Relaxed structures: MoVS2Se2

In MoVS2Se2, every Mo atom was replaced by Sn, W or Re. Each began in the structure of MoVS2Se2, and the atoms and the lattice relaxed within its symmetry.

SnVS2Se2 (P-6m2), relaxed in PBE+D3(BJ) (GPAW):
{"group": "P-6m2", "cell": {"a": 3.456, "c": 11.496}, "sites": [["S", "2h", "1/3", "2/3", 0.3811], ["Se", "2g", 0, 0, 0.1584], ["Sn", "1c", "1/3", "2/3", 0], ["V", "1b", 0, 0, 0.5]]}

WVS2Se2 (P-6m2), spin-polarized, relaxed in PBE+D3(BJ) (GPAW):
{"group": "P-6m2", "cell": {"a": 3.219, "c": 12.104}, "sites": [["S", "2h", "1/3", "2/3", 0.3791], ["Se", "2g", 0, 0, 0.1411], ["V", "1b", 0, 0, 0.5], ["W", "1c", "1/3", "2/3", 0]]}

ReVS2Se2 (P-6m2), relaxed in PBE+D3(BJ) (GPAW):
{"group": "P-6m2", "cell": {"a": 3.172, "c": 11.744}, "sites": [["Re", "1c", "1/3", "2/3", 0], ["S", "2h", "1/3", "2/3", 0.3756], ["Se", "2g", 0, 0, 0.1479], ["V", "1b", 0, 0, 0.5]]}
